Crystal record: ScNbB2 (Pmc21)

The starting structure is that of TiB (Pnma), with Ti replaced by equal parts of Sc and Nb in one ordered arrangement.

r2SCAN: meta-GGA DFT (VASP), gave the structure
PBEsol: plane-wave DFT (VASP), relaxed for itself
MACE-MPA-0: machine-learned potential, relaxed for itself
PBE: plane-wave DFT (GPAW), at the r2SCAN geometry

Computing times, on virtual CPUs of a shared server
Method | k-points | One run
r2SCAN (VASP) | 11×7×6 | not given
r2SCAN (GPAW) | 11×7×6 | 6 min on 6 CPUs
PBEsol (VASP) | 11×7×6 | not given
PBE (GPAW) | 11×7×6 | 3.4 min on 2 CPUs
MS2 (VASP) | 11×7×6 | not given
MACE-MPA-0 | n/a | under 1 s on 1 CPU
One run is the wall time to compute the 8-atom cell from scratch, at fixed geometry with those k-points, plus any analysis of its bands, orbitals and charges, which differs between methods.

The density of states is a broadened average over interpolated bands, and can be 20% or more from the value at the Fermi level itself.

data_ScNbB2
_symmetry_space_group_name_H-M 'Pmc21'
_symmetry_Int_Tables_number 26
_cell_length_a 3.152
_cell_length_b 4.885
_cell_length_c 6.383
_cell_angle_alpha 90
_cell_angle_beta 90
_cell_angle_gamma 90
loop_
_atom_site_label
_atom_site_fract_x
_atom_site_fract_y
_atom_site_fract_z
B1 0 0.3577 0.0316
B2 0.5 0.1777 0.9752
Sc1 0 0.1253 0.6741
Nb1 0.5 0.3826 0.3191

Property | r2SCAN | PBEsol | MACE-MPA-0 | PBE
Formation energy (eV/atom) | −0.659 | −0.651 | −0.601 | n/a
Volume per atom (Å³) | 12.28 | 11.97 | 12.21 | n/a
Bulk modulus (GPa) | n/a | n/a | 165 | n/a
Density of states within 0.4 eV of E_F (states/eV per atom) | 0.48 | 0.53 | n/a | 0.53

It has no band gap in r2SCAN, and the states at the Fermi level are mainly Nb d and Sc d.

At 0 K, MACE-MPA-0 finds no imaginary vibration in a supercell of 32 atoms.